Relaxed structures: Nb2Se3

Sheets with different numbers of (0001) layers were taken from layered Nb2Se3, stacked as in the bulk. Each sheet stands free in vacuum, and its atoms and in-plane lattice relaxed.

Nb2Se3 (P3m1), relaxed in r2SCAN+D3(BJ):
{"group": "P3m1", "cell": {"a": 3.43, "c": 9.858}, "sites": [["Nb", "1a", 0, 0, 0.3464], ["Nb", "1a", 0, 0, 0.9935], ["Se", "1b", "1/3", "2/3", 0.1647], ["Se", "1b", "1/3", "2/3", 0.8237], ["Se", "1c", "2/3", "1/3", 0.5144]]}

Nb2Se3 (P3m1), relaxed in rVV10:
{"group": "P3m1", "cell": {"a": 3.481, "c": 9.996}, "sites": [["Nb", "1a", 0, 0, 0.3482], ["Nb", "1a", 0, 0, 0.9919], ["Se", "1b", "1/3", "2/3", 0.1642], ["Se", "1b", "1/3", "2/3", 0.8214], ["Se", "1c", "2/3", "1/3", 0.5171]]}

A sheet of Nb2Se3 (P3m1), 1 layer, relaxed in r2SCAN+D3(BJ):
5
Lattice="3.428 0 0 -1.714 2.9687 0 0 0 19.9545" pbc="T T F"
Se 0 1.979 6.567
Nb 0 0 8.234
Se 1.714 0.99 10.016
Nb 0 0 11.711
Se 1.714 0.99 13.391

A sheet of Nb2Se3 (P3m1), 1 layer, relaxed in rVV10:
5
Lattice="3.4717 0 0 -1.7358 3.0066 0 0 0 19.9545" pbc="T T F"
Se 0 2.004 6.49
Nb 0 0 8.191
Se 1.736 1.002 10.023
Nb 0 0 11.753
Se 1.736 1.002 13.464

A sheet of Nb2Se3 (P3m1), 2 layers, relaxed in r2SCAN+D3(BJ):
10
Lattice="3.4291 0 0 -1.7146 2.9697 0 0 0 29.9503" pbc="T T F"
Se 0 1.98 6.627
Nb 0 0 8.293
Se 1.715 0.99 10.076
Nb 0 0 11.771
Se 1.715 0.99 13.445
Se 0 1.98 16.512
Nb 0 0 18.166
Se 1.715 0.99 19.954
Nb 0 0 21.648
Se 1.715 0.99 23.327

A sheet of Nb2Se3 (P3m1), 2 layers, relaxed in rVV10:
10
Lattice="3.4763 0 0 -1.7381 3.0106 0 0 0 29.9503" pbc="T T F"
Se 0 2.007 6.482
Nb 0 0 8.181
Se 1.738 1.004 10.013
Nb 0 0 11.744
Se 1.738 1.004 13.449
Se 0 2.007 16.503
Nb 0 0 18.192
Se 1.738 1.004 20.03
Nb 0 0 21.758
Se 1.738 1.004 23.468

A sheet of Nb2Se3 (P3m1), 3 layers, relaxed in r2SCAN+D3(BJ):
15
Lattice="3.4298 0 0 -1.7149 2.9703 0 0 0 39.9461" pbc="T T F"
Se 0 1.98 6.695
Nb 0 0 8.36
Se 1.715 0.99 10.143
Nb 0 0 11.837
Se 1.715 0.99 13.51
Se 0 1.98 16.572
Nb 0 0 18.225
Se 1.715 0.99 20.013
Nb 0 0 21.707
Se 1.715 0.99 23.38
Se 0 1.98 26.442
Nb 0 0 28.096
Se 1.715 0.99 29.884
Nb 0 0 31.577
Se 1.715 0.99 33.257

A sheet of Nb2Se3 (P3m1), 3 layers, relaxed in rVV10:
15
Lattice="3.4779 0 0 -1.739 3.012 0 0 0 39.9461" pbc="T T F"
Se 0 2.008 6.477
Nb 0 0 8.175
Se 1.739 1.004 10.007
Nb 0 0 11.736
Se 1.739 1.004 13.44
Se 0 2.008 16.493
Nb 0 0 18.182
Se 1.739 1.004 20.021
Nb 0 0 21.749
Se 1.739 1.004 23.454
Se 0 2.008 26.507
Nb 0 0 28.196
Se 1.739 1.004 30.033
Nb 0 0 31.76
Se 1.739 1.004 33.469
